Relaxed structures: ZnSnO3

Sheets with different numbers of (0001) layers were taken from layered ZnSnO3, stacked as in the bulk. Indices refer to the conventional cell of the ordered crystal (R3m). Each sheet stands free in vacuum, and its atoms and in-plane lattice relaxed.

ZnSnO3 (R3m), relaxed in r2SCAN+D3(BJ) (VASP):
{"group": "R3m", "cell": {"a": 3.275, "c": 19.853}, "sites": [["O", "3a", 0, 0, 0.0331], ["O", "3a", 0, 0, 0.5737], ["O", "3a", 0, 0, 0.8123], ["Sn", "3a", 0, 0, 0.1907], ["Zn", "3a", 0, 0, 0.6932]]}

ZnSnO3 (R3m), relaxed in rev-vdW-DF2 (VASP):
{"group": "R3m", "cell": {"a": 3.296, "c": 20.452}, "sites": [["O", "3a", 0, 0, 0.0314], ["O", "3a", 0, 0, 0.5737], ["O", "3a", 0, 0, 0.8123], ["Sn", "3a", 0, 0, 0.1916], ["Zn", "3a", 0, 0, 0.694]]}

ZnSnO3 (R3m), relaxed in optPBE-vdW (VASP):
{"group": "R3m", "cell": {"a": 3.31, "c": 21.131}, "sites": [["O", "3a", 0, 0, 0.0303], ["O", "3a", 0, 0, 0.5728], ["O", "3a", 0, 0, 0.8132], ["Sn", "3a", 0, 0, 0.1922], ["Zn", "3a", 0, 0, 0.6946]]}

A sheet of ZnSnO3 (R3m), 1 layer, relaxed in r2SCAN+D3(BJ) (VASP):
5
Lattice="3.2445 0 0 -1.6222 2.8098 0 0 0 17.3222" pbc="T T F"
O 1.622 0.937 6.481
Sn 0 1.873 7.446
O 0 0 8.416
Zn 0 0 10.795
O 0 1.873 10.839

A sheet of ZnSnO3 (R3m), 1 layer, relaxed in rev-vdW-DF2 (VASP):
5
Lattice="3.2694 0 0 -1.6347 2.8314 0 0 0 17.3222" pbc="T T F"
O 1.635 0.944 6.437
Sn 0 1.888 7.417
O 0 0 8.41
Zn 0 0 10.833
O 0 1.888 10.88

A sheet of ZnSnO3 (R3m), 1 layer, relaxed in optPBE-vdW (VASP):
5
Lattice="3.2881 0 0 -1.6441 2.8476 0 0 0 17.3222" pbc="T T F"
O 1.644 0.949 6.391
Sn 0 1.898 7.378
O 0 0 8.381
Zn 0 0 10.894
O 0 1.898 10.934

A sheet of ZnSnO3 (R3m), 1 layer, relaxed in PBEsol+D3 (SIESTA):
5
Lattice="3.2717 0 0 -1.6359 2.8334 0 0 0 17.3222" pbc="T T F"
O 1.636 0.944 6.479
Sn 0 1.889 7.477
O 0 0 8.478
Zn 0 0 10.741
O 0 1.889 10.802

A sheet of ZnSnO3 (R3m), 2 layers, relaxed in r2SCAN+D3(BJ) (VASP):
10
Lattice="3.2543 0 0 -1.6272 2.8183 0 0 0 24.1108" pbc="T T F"
O 1.627 0.939 6.489
Sn 0 1.879 7.453
O 0 0 8.407
Zn 0 0 10.788
O 0 1.879 10.779
O 0 0 13.294
Sn 1.627 0.939 14.259
O 0 1.879 15.21
O 1.627 0.939 17.617
Zn 0 1.879 17.601

A sheet of ZnSnO3 (R3m), 2 layers, relaxed in rev-vdW-DF2 (VASP):
10
Lattice="3.2787 0 0 -1.6394 2.8394 0 0 0 24.1108" pbc="T T F"
O 1.639 0.946 6.366
Sn 0 1.893 7.342
O 0 0 8.328
Zn 0 0 10.749
O 0 1.893 10.763
O 0 0 13.319
Sn 1.639 0.946 14.303
O 0 1.893 15.282
O 1.639 0.946 17.736
Zn 0 1.893 17.708

A sheet of ZnSnO3 (R3m), 2 layers, relaxed in optPBE-vdW (VASP):
10
Lattice="3.2958 0 0 -1.6479 2.8542 0 0 0 24.1108" pbc="T T F"
O 1.648 0.951 6.218
Sn 0 1.903 7.2
O 0 0 8.197
Zn 0 0 10.69
O 0 1.903 10.712
O 0 0 13.372
Sn 1.648 0.951 14.364
O 0 1.903 15.355
O 1.648 0.951 17.907
Zn 0 1.903 17.88

A sheet of ZnSnO3 (R3m), 2 layers, relaxed in PBEsol+D3 (SIESTA):
10
Lattice="3.2903 0 0 -1.6451 2.8495 0 0 0 24.1108" pbc="T T F"
O 1.645 0.95 6.628
Sn 0 1.9 7.619
O 0 0 8.598
Zn 0 0 10.853
O 0 1.9 10.851
O 0 0 13.188
Sn 1.645 0.95 14.179
O 0 1.9 15.147
O 1.645 0.95 17.429
Zn 0 1.9 17.403

A sheet of ZnSnO3 (R3m), 3 layers, relaxed in r2SCAN+D3(BJ) (VASP):
15
Lattice="3.2577 0 0 -1.6288 2.8212 0 0 0 30.8994" pbc="T T F"
O 1.629 0.94 6.509
Sn 0 1.881 7.47
O 0 0 8.425
Zn 0 0 10.81
O 0 1.881 10.795
O 0 0 13.291
Sn 1.629 0.94 14.26
O 0 1.881 15.196
O 1.629 0.94 17.542
Zn 0 1.881 17.58
O 0 1.881 20.074
Sn 0 0 21.043
O 1.629 0.94 21.989
O 0 0 24.394
Zn 1.629 0.94 24.383

A sheet of ZnSnO3 (R3m), 3 layers, relaxed in rev-vdW-DF2 (VASP):
15
Lattice="3.2836 0 0 -1.6418 2.8437 0 0 0 30.8994" pbc="T T F"
O 1.642 0.948 6.335
Sn 0 1.896 7.309
O 0 0 8.29
Zn 0 0 10.702
O 0 1.896 10.7
O 0 0 13.237
Sn 1.642 0.948 14.225
O 0 1.896 15.189
O 1.642 0.948 17.597
Zn 0 1.896 17.626
O 0 1.896 20.165
Sn 0 0 21.153
O 1.642 0.948 22.124
Zn 1.642 0.948 24.546
O 0 0 24.563

A sheet of ZnSnO3 (R3m), 3 layers, relaxed in optPBE-vdW (VASP):
15
Lattice="3.3001 0 0 -1.6501 2.858 0 0 0 30.8994" pbc="T T F"
O 1.65 0.953 6.074
Sn 0 1.905 7.055
O 0 0 8.049
Zn 0 0 10.549
O 0 1.905 10.558
O 0 0 13.194
Sn 1.65 0.953 14.188
O 0 1.905 15.169
O 1.65 0.953 17.674
Zn 0 1.905 17.685
O 0 1.905 20.322
Sn 0 0 21.316
O 1.65 0.953 22.3
O 0 0 24.824
Zn 1.65 0.953 24.806

A sheet of ZnSnO3 (R3m), 3 layers, relaxed in PBEsol+D3 (SIESTA):
15
Lattice="3.2968 0 0 -1.6484 2.8551 0 0 0 30.8994" pbc="T T F"
O 1.648 0.952 6.798
Sn 0 1.903 7.785
O 0 0 8.759
Zn 0 0 11.003
O 0 1.903 10.987
O 0 0 13.322
Sn 1.648 0.952 14.318
O 0 1.903 15.265
O 1.648 0.952 17.466
Zn 0 1.903 17.515
O 0 1.903 19.831
Sn 0 0 20.824
O 1.648 0.952 21.787
Zn 1.648 0.952 24.038
O 0 0 24.062
